Relaxed structures: In3GaSe3S

In strained In3GaSe3S, one S atom in 4 was replaced by N, As or Sb. All runs used one cell of 32 atoms, in which the atoms and the lattice normal to the strained plane relaxed.

In3GaSe3S (P3m1), under -3% of biaxial strain in the (0001) plane (on the ordered crystal's own axes), relaxed in PBE+D3(BJ):
{"group": "P3m1", "cell": {"a": 3.811, "c": 16.683}, "sites": [["Ga", "1c", "2/3", "1/3", 0.9213], ["In", "1b", "1/3", "2/3", 0.4158], ["In", "1b", "1/3", "2/3", 0.5823], ["In", "1c", "2/3", "1/3", 0.0784], ["S", "1a", 0, 0, 0.152], ["Se", "1a", 0, 0, 0.8516], ["Se", "1c", "2/3", "1/3", 0.3316], ["Se", "1c", "2/3", "1/3", 0.667]]}

N substituting for S in In3GaSe3S (P3m1), under -3% of biaxial strain in the (0001) plane (on the ordered crystal's own axes), 1 in 4, spin-polarized, relaxed in PBE+D3(BJ):
{"group": "P3m1", "cell": {"a": 7.622, "c": 16.289}, "sites": [["Ga", "1a", 0, 0, 0.9206], ["Ga", "3d", 0.5006, 0.0013, 0.9246], ["In", "1a", 0, 0, 0.0812], ["In", "1b", "1/3", "2/3", 0.4095], ["In", "1b", "1/3", "2/3", 0.5807], ["In", "3d", 0.333, 0.1665, 0.4133], ["In", "3d", 0.333, 0.1665, 0.5835], ["In", "3d", 0.5139, 0.0279, 0.0873], ["N", "1c", "2/3", "1/3", 0.1288], ["S", "3d", 0.1671, 0.3341, 0.154], ["Se", "1a", 0, 0, 0.3275], ["Se", "1a", 0, 0, 0.6703], ["Se", "1c", "2/3", "1/3", 0.8514], ["Se", "3d", 0.0018, 0.5009, 0.669], ["Se", "3d", 0.1677, 0.3354, 0.8522], ["Se", "3d", 0.5019, 0.0039, 0.3261]]}

As substituting for S in In3GaSe3S (P3m1), under -3% of biaxial strain in the (0001) plane (on the ordered crystal's own axes), 1 in 4, spin-polarized, relaxed in PBE+D3(BJ):
{"group": "P3m1", "cell": {"a": 7.622, "c": 16.406}, "sites": [["As", "1c", "2/3", "1/3", 0.1705], ["Ga", "1a", 0, 0, 0.9202], ["Ga", "3d", 0.0003, 0.5001, 0.921], ["In", "1a", 0, 0, 0.0803], ["In", "1b", "1/3", "2/3", 0.4144], ["In", "1b", "1/3", "2/3", 0.5837], ["In", "3d", 0.3325, 0.1662, 0.4132], ["In", "3d", 0.3331, 0.1666, 0.5825], ["In", "3d", 0.5065, 0.013, 0.0813], ["S", "3d", 0.1678, 0.3356, 0.1505], ["Se", "1a", 0, 0, 0.3273], ["Se", "1a", 0, 0, 0.6686], ["Se", "1c", "2/3", "1/3", 0.8499], ["Se", "3d", 0.0004, 0.5002, 0.3283], ["Se", "3d", 0.1667, 0.3334, 0.8496], ["Se", "3d", 0.5004, 0.0009, 0.6687]]}

Sb substituting for S in In3GaSe3S (P3m1), under -3% of biaxial strain in the (0001) plane (on the ordered crystal's own axes), 1 in 4, spin-polarized, relaxed in PBE+D3(BJ):
{"group": "P3m1", "cell": {"a": 7.622, "c": 16.732}, "sites": [["Ga", "1a", 0, 0, 0.9187], ["Ga", "3d", 0.0006, 0.5003, 0.9177], ["In", "1a", 0, 0, 0.0759], ["In", "1b", "1/3", "2/3", 0.4232], ["In", "1b", "1/3", "2/3", 0.5883], ["In", "3d", 0.3318, 0.1659, 0.4166], ["In", "3d", 0.3334, 0.1667, 0.5829], ["In", "3d", 0.5055, 0.011, 0.0744], ["S", "3d", 0.1682, 0.3363, 0.1454], ["Sb", "1c", "2/3", "1/3", 0.1821], ["Se", "1a", 0, 0, 0.3313], ["Se", "1a", 0, 0, 0.6671], ["Se", "1c", "2/3", "1/3", 0.8481], ["Se", "3d", 0.0058, 0.5029, 0.3347], ["Se", "3d", 0.1661, 0.3322, 0.8481], ["Se", "3d", 0.5019, 0.0039, 0.6687]]}
